Relaxed structures: WS2

The amount of Br in strained WS2 was varied, by putting it in place of one S atom in cells of 24 and 6 atoms. In each cell the atoms and the lattice normal to the strained plane relaxed.

Br substituting for S in WS2 (P63/mmc), under +2.4% of biaxial strain in the (0001) plane, 6.25% Br, relaxed in PBE+D3(BJ) (GPAW):
{"group": "P3m1", "cell": {"a": 6.457, "c": 12.125}, "sites": [["Br", "1a", 0, 0, 0.6023], ["S", "1a", 0, 0, 0.8763], ["S", "1c", "2/3", "1/3", 0.1206], ["S", "1c", "2/3", "1/3", 0.377], ["S", "3d", 0.0014, 0.5007, 0.8823], ["S", "3d", 0.1665, 0.3329, 0.1209], ["S", "3d", 0.1671, 0.3343, 0.3765], ["S", "3d", 0.5004, 0.0008, 0.6251], ["W", "1a", 0, 0, 0.2489], ["W", "1c", "2/3", "1/3", 0.7533], ["W", "3d", 0.1712, 0.3424, 0.7539], ["W", "3d", 0.5002, 0.0004, 0.2486]]}

Br substituting for S in WS2 (P63/mmc), under +2.4% of biaxial strain in the (0001) plane, 25% Br, relaxed in PBE+D3(BJ) (GPAW):
6
Lattice="3.2286 0 0 -1.6143 2.796 0 0 0 12.6056" pbc="T T T"
S 1.614 0.932 1.529
W 0 1.864 3.081
S 1.614 0.932 4.632
Br 0 1.864 7.715
W 1.614 0.932 9.674
S 0 1.864 11.186
